Relaxed structures: CdTiO3

One point defect at a time was put into CdTiO3: O vacancy (site 3 of 4); Ti vacancy. The perfect cell has 40 atoms. Its lattice was held, and the atoms relaxed.

CdTiO3 (Pmc21), relaxed in r2SCAN:
{"group": "Pmc2_1", "cell": {"a": 7.612, "b": 5.321, "c": 5.443}, "sites": [["Cd", "2a", 0, 0.2372, 0.0006], ["Cd", "2b", 0.5, 0.2537, 0.0821], ["O", "2a", 0, 0.3424, 0.5801], ["O", "2b", 0.5, 0.1605, 0.5215], ["O", "4c", 0.2014, 0.0516, 0.2547], ["O", "4c", 0.2971, 0.4505, 0.8492], ["Ti", "4c", 0.2493, 0.2549, 0.532]]}

CdTiO3 (Pmc21), relaxed in PBEsol:
{"group": "Pmc2_1", "cell": {"a": 7.594, "b": 5.299, "c": 5.424}, "sites": [["Cd", "2a", 0, 0.2372, 0.0006], ["Cd", "2b", 0.5, 0.254, 0.083], ["O", "2a", 0, 0.3433, 0.581], ["O", "2b", 0.5, 0.1595, 0.5208], ["O", "4c", 0.2009, 0.0522, 0.2533], ["O", "4c", 0.2977, 0.4491, 0.8497], ["Ti", "4c", 0.2493, 0.2549, 0.5323]]}

CdTiO3 (Pmc21), relaxed in r2SCAN+D3(BJ)-ATM:
{"group": "Pmc2_1", "cell": {"a": 7.598, "b": 5.306, "c": 5.427}, "sites": [["Cd", "2a", 0, 0.2374, 0.0008], ["Cd", "2b", 0.5, 0.2546, 0.0832], ["O", "2a", 0, 0.3426, 0.5793], ["O", "2b", 0.5, 0.1602, 0.5209], ["O", "4c", 0.2014, 0.0512, 0.2538], ["O", "4c", 0.2972, 0.4502, 0.8484], ["Ti", "4c", 0.2494, 0.2544, 0.5337]]}

A neutral O vacancy (site 3 of 4) in CdTiO3 (Pmc21), 40-atom cell, relaxed in r2SCAN:
39
Lattice="0 5.3209 5.4426 0 -5.3209 5.4426 7.6117 0 0" pbc="T T T"
O 6.026 0.277 1.291
Cd 0.024 -1.303 2.731
O 3.712 0.792 2.753
Ti 5.729 1.325 3.031
Ti 1.961 1.303 3.099
O 7.56 1.832 3.136
Cd 3.852 -1.438 3.208
O 6.032 -0.284 4.006
O 1.484 -0.223 4.043
O 5.286 -2.91 4.499
O 5.258 2.396 4.503
O 2.24 -2.917 4.559
O 2.254 2.379 4.61
O 3.762 -0.85 5.5
Cd 7.558 1.316 5.518
O 3.74 4.52 5.507
Ti 5.803 -1.391 5.723
Ti 1.979 3.927 5.676
Ti 5.74 4.045 5.738
O 7.594 -1.889 5.825
Ti 1.959 -1.274 5.765
O 7.58 3.545 5.769
Cd 3.816 -3.902 5.919
Cd 0.478 -4.168 5.995
Cd 3.898 1.355 5.951
O 6.035 0.217 6.736
O 1.501 0.275 6.757
O 5.289 -2.441 7.227
O 5.336 2.921 7.211
O 2.237 -2.35 7.324
O 2.195 3.062 7.302
Cd 0.006 -1.275 8.209
O 3.752 0.908 8.185
Ti 1.901 1.308 8.488
Ti 5.776 1.326 8.493
O 7.58 1.81 8.477
Cd 3.865 -1.319 8.584
O 5.973 -0.297 9.418
O 1.545 -0.242 9.482

A neutral O vacancy (site 3 of 4) in CdTiO3 (Pmc21), 40-atom cell, relaxed in PBEsol:
39
Lattice="0 5.2994 5.4237 0 -5.2994 5.4237 7.594 0 0" pbc="T T T"
O 6.017 0.281 1.282
Cd 0.032 -1.278 2.7
O 3.706 0.781 2.749
Ti 5.715 1.321 3.015
Ti 1.96 1.3 3.095
O 7.546 1.825 3.13
Cd 3.846 -1.437 3.198
O 6.021 -0.297 3.988
O 1.474 -0.225 4.036
O 5.266 -2.907 4.492
O 5.242 2.386 4.491
O 2.23 -2.904 4.551
O 2.253 2.36 4.605
O 3.755 -0.848 5.481
Cd 7.533 1.309 5.496
O 3.734 4.506 5.478
Ti 5.794 -1.39 5.694
Ti 1.951 -1.267 5.745
O 7.567 3.528 5.744
Ti 1.98 3.909 5.652
Ti 5.729 4.027 5.712
O 7.58 -1.894 5.812
Cd 3.79 -3.887 5.9
Cd 3.895 1.345 5.928
Cd 0.49 -4.158 5.988
O 6.021 0.219 6.71
O 1.486 0.278 6.738
O 5.271 -2.436 7.204
O 5.32 2.91 7.187
O 2.233 -2.34 7.314
O 2.195 3.056 7.283
O 3.74 0.908 8.149
Cd 0.007 -1.27 8.179
O 7.561 1.821 8.445
Cd 3.86 -1.304 8.542
Ti 1.888 1.31 8.456
Ti 5.764 1.326 8.457
O 5.963 -0.301 9.378
O 1.533 -0.239 9.458

A neutral O vacancy (site 3 of 4) in CdTiO3 (Pmc21), 40-atom cell, relaxed in r2SCAN+D3(BJ)-ATM:
39
Lattice="0 5.3056 5.427 0 -5.3056 5.427 7.5983 0 0" pbc="T T T"
O 6.017 0.279 1.287
Cd 0.022 -1.296 2.719
O 3.709 0.789 2.748
Ti 5.715 1.324 3.015
Ti 1.955 1.303 3.084
O 7.548 1.824 3.125
Cd 3.845 -1.434 3.199
O 6.022 -0.285 3.998
O 1.483 -0.228 4.032
O 2.238 -2.906 4.548
O 5.276 -2.902 4.493
O 5.251 2.39 4.496
O 2.249 2.371 4.597
O 3.758 -0.846 5.49
Cd 7.544 1.309 5.494
O 3.736 4.506 5.495
Ti 5.791 -1.384 5.7
Ti 1.954 -1.272 5.739
Ti 1.973 3.92 5.662
Ti 5.73 4.03 5.717
O 7.582 -1.884 5.809
O 7.569 3.535 5.754
Cd 3.807 -3.891 5.901
Cd 3.886 1.354 5.934
Cd 0.473 -4.156 5.966
O 6.028 0.22 6.722
O 1.498 0.277 6.739
O 5.281 -2.433 7.212
O 5.329 2.912 7.196
O 2.232 -2.348 7.303
O 2.192 3.048 7.285
Cd 0.006 -1.271 8.181
O 3.748 0.904 8.165
Ti 1.896 1.305 8.457
Ti 5.766 1.322 8.466
O 7.569 1.806 8.464
Cd 3.853 -1.316 8.561
O 5.964 -0.3 9.394
O 1.544 -0.245 9.456

A neutral Ti vacancy in CdTiO3 (Pmc21), 40-atom cell, spin-polarized, relaxed in r2SCAN:
39
Lattice="0 5.3209 5.4426 0 -5.3209 5.4426 7.6117 0 0" pbc="T T T"
O 1.463 0.334 1.078
O 6.038 0.222 1.461
O 4.037 0.634 2.598
Cd 7.601 -1.177 2.69
Ti 5.845 1.477 3.007
O 7.573 1.882 3.139
Cd 3.763 -1.42 3.242
O 1.52 -0.383 4.054
O 6.099 -0.248 4.193
O 2.316 -2.902 4.548
O 5.263 2.401 4.629
O 2.343 2.453 4.646
O 5.341 -2.938 4.692
Cd 0.182 1.236 5.283
Cd 7.436 -4.031 5.439
Ti 1.797 -1.3 5.548
O 3.804 4.492 5.548
O 3.799 -0.863 5.607
Ti 5.693 -1.376 5.665
Ti 1.899 3.855 5.652
Ti 5.706 3.949 5.673
O 0.024 -1.847 5.939
Cd 3.777 1.32 5.918
O 7.57 3.442 5.863
Cd 3.602 -3.964 6.018
O 1.526 0.269 6.828
O 6.135 0.293 6.85
O 2.569 -2.285 7.166
O 2.211 2.944 7.344
O 5.386 -2.338 7.389
O 5.311 2.915 7.356
Cd 0.034 -1.271 8.209
O 3.801 0.841 8.257
Ti 5.679 1.311 8.314
Ti 1.821 1.363 8.387
O 7.607 1.867 8.611
Cd 3.791 -1.375 8.717
O 6.083 -0.27 9.588
O 1.504 -0.225 9.586

A neutral Ti vacancy in CdTiO3 (Pmc21), 40-atom cell, spin-polarized, relaxed in PBEsol:
39
Lattice="0 5.2994 5.4237 0 -5.2994 5.4237 7.594 0 0" pbc="T T T"
O 1.347 0.244 1.14
O 6.036 0.248 1.426
Cd 0 -1.141 2.667
O 4.018 0.652 2.656
Ti 5.797 1.458 3.003
O 7.538 1.87 3.144
Cd 3.784 -1.41 3.222
O 1.517 -0.415 4.045
O 6.091 -0.213 4.149
O 2.355 -2.934 4.575
O 5.379 -2.918 4.639
O 2.321 2.429 4.643
O 5.227 2.429 4.596
Cd 0.182 1.218 5.272
Cd 7.44 -4.006 5.416
O 3.827 -0.825 5.513
O 3.791 4.531 5.533
Ti 1.848 -1.291 5.577
Ti 1.888 3.849 5.649
Ti 5.676 3.974 5.619
Ti 5.677 -1.399 5.656
O 7.558 3.417 5.831
O 0.024 -1.827 5.889
Cd 3.782 1.33 5.891
Cd 3.412 -3.967 6.162
O 1.565 0.27 6.791
O 6.169 0.299 6.804
O 2.397 -2.296 7.197
O 5.33 -2.316 7.343
O 2.262 2.917 7.318
O 5.324 2.92 7.318
Cd 0.077 -1.295 8.155
O 3.835 0.817 8.209
Ti 5.673 1.307 8.271
Ti 1.841 1.371 8.382
O 0.041 1.872 8.574
Cd 3.702 -1.398 8.655
O 1.545 -0.261 9.488
O 6.117 -0.264 9.534

A neutral Ti vacancy in CdTiO3 (Pmc21), 40-atom cell, spin-polarized, relaxed in r2SCAN+D3(BJ)-ATM:
39
Lattice="0 5.3056 5.427 0 -5.3056 5.427 7.5983 0 0" pbc="T T T"
O 1.461 0.333 1.091
O 6.016 0.225 1.448
O 4.01 0.643 2.609
Cd 7.596 -1.17 2.68
Ti 5.834 1.466 2.996
O 7.564 1.869 3.123
Cd 3.762 -1.415 3.235
O 1.522 -0.373 4.042
O 6.087 -0.249 4.17
O 2.31 -2.894 4.538
O 2.336 2.442 4.627
O 5.256 2.392 4.614
O 5.33 -2.931 4.672
Cd 0.183 1.235 5.268
Cd 7.428 -4.022 5.425
Ti 1.798 -1.293 5.534
O 3.796 4.481 5.53
Ti 5.686 -1.369 5.649
O 3.791 -0.862 5.596
Ti 1.903 3.845 5.636
Ti 5.696 3.936 5.662
O 7.558 3.435 5.845
O 0.021 -1.842 5.916
Cd 3.773 1.317 5.902
Cd 3.602 -3.949 6.003
O 1.521 0.266 6.81
O 6.124 0.293 6.821
O 2.544 -2.284 7.157
O 2.211 2.936 7.323
O 5.299 2.909 7.33
O 5.373 -2.334 7.363
Cd 0.041 -1.273 8.185
O 3.793 0.836 8.234
Ti 5.676 1.303 8.296
Ti 1.824 1.357 8.37
O 7.592 1.866 8.582
Cd 3.786 -1.377 8.689
O 6.073 -0.269 9.551
O 1.497 -0.22 9.563
